Relaxed structures: VMoPt4Si6

One point defect at a time was put into VMoPt4Si6: Si vacancy (site 4 of 6); V-on-Pt antisite (site 3 of 4); N interstitial. The perfect cell has 24 atoms. Its lattice was held, and the atoms relaxed.

VMoPt4Si6 (Pm), relaxed in r2SCAN:
{"group": "Pm", "cell": {"a": 5.466, "b": 3.481, "c": 9.142, "beta": 90.07}, "sites": [["Mo", "1a", 0.5007, 0, 0.6037], ["Pt", "1a", 0.0005, 0, 0.7101], ["Pt", "1a", 0.4979, 0, 0.2871], ["Pt", "1b", 0.0029, 0.5, 0.9698], ["Pt", "1b", 0.5035, 0.5, 0.0309], ["Si", "1a", 0.1492, 0, 0.1319], ["Si", "1a", 0.6594, 0, 0.8729], ["Si", "1b", 0.3147, 0.5, 0.437], ["Si", "1b", 0.3184, 0.5, 0.7779], ["Si", "1b", 0.8214, 0.5, 0.228], ["Si", "1b", 0.8299, 0.5, 0.5553], ["V", "1a", 0.999, 0, 0.3954]]}

VMoPt4Si6 (Pm), relaxed in PBEsol:
{"group": "Pm", "cell": {"a": 5.432, "b": 3.479, "c": 9.088, "beta": 90.08}, "sites": [["Mo", "1a", 0.5014, 0, 0.6037], ["Pt", "1a", 0.0022, 0, 0.7091], ["Pt", "1a", 0.5007, 0, 0.2882], ["Pt", "1b", 0.499, 0.5, 0.0336], ["Pt", "1b", 0.9984, 0.5, 0.9674], ["Si", "1a", 0.1508, 0, 0.1307], ["Si", "1a", 0.66, 0, 0.8742], ["Si", "1b", 0.3143, 0.5, 0.4373], ["Si", "1b", 0.3189, 0.5, 0.7775], ["Si", "1b", 0.8223, 0.5, 0.2284], ["Si", "1b", 0.8291, 0.5, 0.5547], ["V", "1a", 0.0002, 0, 0.3953]]}

A neutral Si vacancy (site 4 of 6) in VMoPt4Si6 (Pm), 24-atom cell, relaxed in r2SCAN:
23
Lattice="-5.4656 3.4809 0.0034 5.4656 3.4809 -0.0034 0.0057 3.4809 -9.1421" pbc="T T T"
Pt -2.694 5.221 -8.853
Pt 2.77 5.221 -8.861
Si 0.832 6.925 -7.908
Si -4.633 6.999 -7.905
Si -0.944 8.702 -7.098
Si -1.047 5.221 -7.001
Pt 2.718 6.842 -6.46
Pt -2.747 7.082 -6.456
V -0.019 3.43 -5.542
V -0.019 7.012 -5.542
Si -3.687 5.221 -5.178
Si 4.381 5.221 -4.145
Si -0.867 5.221 -4.029
Mo 2.74 3.439 -3.615
Mo -2.726 3.523 -3.612
Pt 0.019 3.434 -2.672
Pt 0.019 7.009 -2.672
Si 1.731 5.221 -2.095
Si -3.693 5.221 -2.011
Si -1.863 3.475 -1.178
Si 3.602 3.486 -1.182
Pt 0.02 1.74 -0.267
Pt 0.05 5.221 -0.27

A neutral Si vacancy (site 4 of 6) in VMoPt4Si6 (Pm), 24-atom cell, relaxed in PBEsol:
23
Lattice="-5.4325 3.4785 0.0038 5.4325 3.4785 -0.0038 0.0064 3.4785 -9.0876" pbc="T T T"
Pt -2.709 5.218 -8.762
Pt 2.732 5.218 -8.79
Si 0.841 6.921 -7.872
Si -4.592 6.993 -7.868
Si -0.913 8.696 -7.052
Si -1.037 5.218 -6.951
Pt 2.722 6.818 -6.408
Pt -2.71 7.096 -6.404
V 0.002 3.442 -5.503
V 0.002 6.994 -5.503
Si -3.665 5.218 -5.157
Si 4.345 5.218 -4.148
Si -0.859 5.218 -4.003
Mo 2.72 3.439 -3.598
Mo -2.712 3.518 -3.594
Pt 0.019 3.42 -2.663
Pt 0.019 7.015 -2.663
Si 1.71 5.218 -2.091
Si -3.67 5.218 -2
Si -1.852 3.466 -1.158
Si 3.581 3.491 -1.161
Pt -0.01 1.739 -0.282
Pt 0.023 5.218 -0.297

A neutral V-on-Pt antisite (site 3 of 4) in VMoPt4Si6 (Pm), 24-atom cell, relaxed in r2SCAN:
24
Lattice="-5.4656 3.4809 0.0034 5.4656 3.4809 -0.0034 0.0057 3.4809 -9.1421" pbc="T T T"
Pt 2.747 5.19 -8.818
Pt -2.719 5.252 -8.814
Si 0.83 6.962 -7.992
Si -4.518 6.962 -7.898
Si -0.918 5.13 -7.104
Si -0.918 8.794 -7.104
V -2.516 6.962 -6.461
Pt 2.696 6.962 -6.503
V -0.106 6.962 -5.566
V 0.033 3.481 -5.528
Si -3.752 5.228 -5.144
Si 1.714 5.214 -5.147
Si -0.981 5.233 -4.085
Si 4.485 5.21 -4.089
Mo -2.754 3.481 -3.606
Mo 2.698 3.481 -3.62
Pt -0.02 3.481 -2.656
Pt -0.029 6.962 -2.666
Si -3.741 5.216 -2.014
Si 1.724 5.227 -2.017
Si -1.867 3.481 -1.151
Si 3.574 3.481 -1.151
Pt 0.003 1.698 -0.284
Pt 0.003 5.264 -0.284

A neutral V-on-Pt antisite (site 3 of 4) in VMoPt4Si6 (Pm), 24-atom cell, relaxed in PBEsol:
24
Lattice="-5.4325 3.4785 0.0038 5.4325 3.4785 -0.0038 0.0064 3.4785 -9.0876" pbc="T T T"
Pt -2.722 5.248 -8.737
Pt 2.711 5.188 -8.741
Si 0.834 6.957 -7.958
Si -4.486 6.957 -7.852
Si -0.912 5.134 -7.056
Si -0.912 8.78 -7.056
Pt 2.695 6.957 -6.456
V -2.502 6.957 -6.408
V 0.037 3.479 -5.497
V -0.096 6.957 -5.532
Si -3.736 5.221 -5.114
Si 1.696 5.214 -5.118
Si -0.974 5.228 -4.063
Si 4.458 5.207 -4.067
Mo -2.732 3.479 -3.586
Mo 2.688 3.479 -3.611
Pt -0.017 6.957 -2.659
Pt -0.009 3.479 -2.648
Si -3.712 5.213 -2.007
Si 1.72 5.222 -2.01
Si -1.848 3.479 -1.13
Si 3.555 3.479 -1.136
Pt -0.017 1.695 -0.303
Pt -0.017 5.262 -0.303

A neutral N interstitial in VMoPt4Si6 (Pm), 24-atom cell, spin-polarized, relaxed in r2SCAN:
25
Lattice="-5.4656 3.4809 0.0034 5.4656 3.4809 -0.0034 0.0057 3.4809 -9.1421" pbc="T T T"
Pt -2.719 5.203 -8.782
Pt 2.747 5.24 -8.785
Si -4.495 6.962 -8.132
Si 0.801 6.962 -7.896
Si -0.986 5.269 -7.066
Si -0.986 8.655 -7.066
N -0.456 3.481 -6.99
Pt -2.756 6.962 -6.452
Pt 2.628 6.962 -6.474
V 0.004 6.962 -5.458
V 0.166 3.481 -5.204
Si -3.691 5.196 -5.043
Si 1.775 5.247 -5.047
Si -0.907 5.242 -3.96
Si 4.558 5.2 -3.964
Mo -2.684 3.481 -3.531
Mo 2.761 3.481 -3.543
Pt 0.029 3.481 -2.556
Pt 0.034 6.962 -2.568
Si -3.711 5.23 -1.986
Si 1.754 5.213 -1.99
Si -1.855 3.481 -1.094
Si 3.626 3.481 -1.112
Pt 0.018 1.804 -0.264
Pt 0.018 5.157 -0.264

A neutral N interstitial in VMoPt4Si6 (Pm), 24-atom cell, spin-polarized, relaxed in PBEsol:
25
Lattice="-5.4325 3.4785 0.0038 5.4325 3.4785 -0.0038 0.0064 3.4785 -9.0876" pbc="T T T"
Pt -2.722 5.193 -8.706
Pt 2.71 5.242 -8.71
Si -4.461 6.957 -8.108
Si 0.822 6.957 -7.856
N -0.455 3.479 -6.956
Si -0.972 5.284 -7.005
Si -0.972 8.63 -7.005
Pt -2.733 6.957 -6.407
Pt 2.655 6.957 -6.423
V 0.021 6.957 -5.429
V 0.159 3.479 -5.189
Si -3.675 5.194 -5.011
Si 1.758 5.242 -5.015
Si -0.905 5.238 -3.945
Si 4.528 5.197 -3.948
Mo -2.67 3.479 -3.508
Mo 2.742 3.479 -3.526
Pt 0.041 6.957 -2.559
Pt 0.033 3.479 -2.55
Si -3.688 5.227 -1.975
Si 1.745 5.208 -1.979
Si -1.85 3.479 -1.078
Si 3.608 3.479 -1.097
Pt -0.006 1.809 -0.277
Pt -0.006 5.148 -0.277
